Relaxed structures: RuFe

In RuFe, every Fe atom was replaced by Mn, Co or Ni. Each began in the structure of RuFe, and the atoms and the lattice relaxed within its symmetry.

RuFe (Pm-3m), spin-polarized, relaxed in WC (GPAW):
{"group": "Pm-3m", "cell": {"a": 2.926}, "sites": [["Fe", "1a", 0, 0, 0], ["Ru", "1b", 0.5, 0.5, 0.5]]}

RuFe (Pm-3m), spin-polarized, relaxed in SCAN (VASP) (doubtful):
{"group": "Pm-3m", "cell": {"a": 2.947}, "sites": [["Fe", "1a", 0, 0, 0], ["Ru", "1b", 0.5, 0.5, 0.5]]}

RuFe (Pm-3m), spin-polarized, relaxed in vdW-DF-cx (SIESTA):
{"group": "Pm-3m", "cell": {"a": 2.93}, "sites": [["Fe", "1a", 0, 0, 0], ["Ru", "1b", 0.5, 0.5, 0.5]]}

RuMn (Pm-3m), spin-polarized, relaxed in PBE (VASP):
{"group": "Pm-3m", "cell": {"a": 2.991}, "sites": [["Mn", "1a", 0, 0, 0], ["Ru", "1b", 0.5, 0.5, 0.5]]}

RuMn (Pm-3m), spin-polarized, relaxed in WC (GPAW):
{"group": "Pm-3m", "cell": {"a": 2.96}, "sites": [["Mn", "1a", 0, 0, 0], ["Ru", "1b", 0.5, 0.5, 0.5]]}

RuCo (Pm-3m), spin-polarized, unstable to distortion according to a learned potential, relaxed in WC (GPAW):
{"group": "Pm-3m", "cell": {"a": 2.896}, "sites": [["Co", "1a", 0, 0, 0], ["Ru", "1b", 0.5, 0.5, 0.5]]}

RuCo (Pm-3m), spin-polarized, unstable to distortion according to a learned potential, relaxed in SCAN (VASP) (doubtful):
{"group": "Pm-3m", "cell": {"a": 2.917}, "sites": [["Co", "1a", 0, 0, 0], ["Ru", "1b", 0.5, 0.5, 0.5]]}

RuCo (Pm-3m), spin-polarized, unstable to distortion according to a learned potential, relaxed in vdW-DF-cx (SIESTA):
{"group": "Pm-3m", "cell": {"a": 2.896}, "sites": [["Co", "1a", 0, 0, 0], ["Ru", "1b", 0.5, 0.5, 0.5]]}

RuNi (Pm-3m), unstable to distortion according to a learned potential, relaxed in WC (GPAW):
{"group": "Pm-3m", "cell": {"a": 2.887}, "sites": [["Ni", "1a", 0, 0, 0], ["Ru", "1b", 0.5, 0.5, 0.5]]}
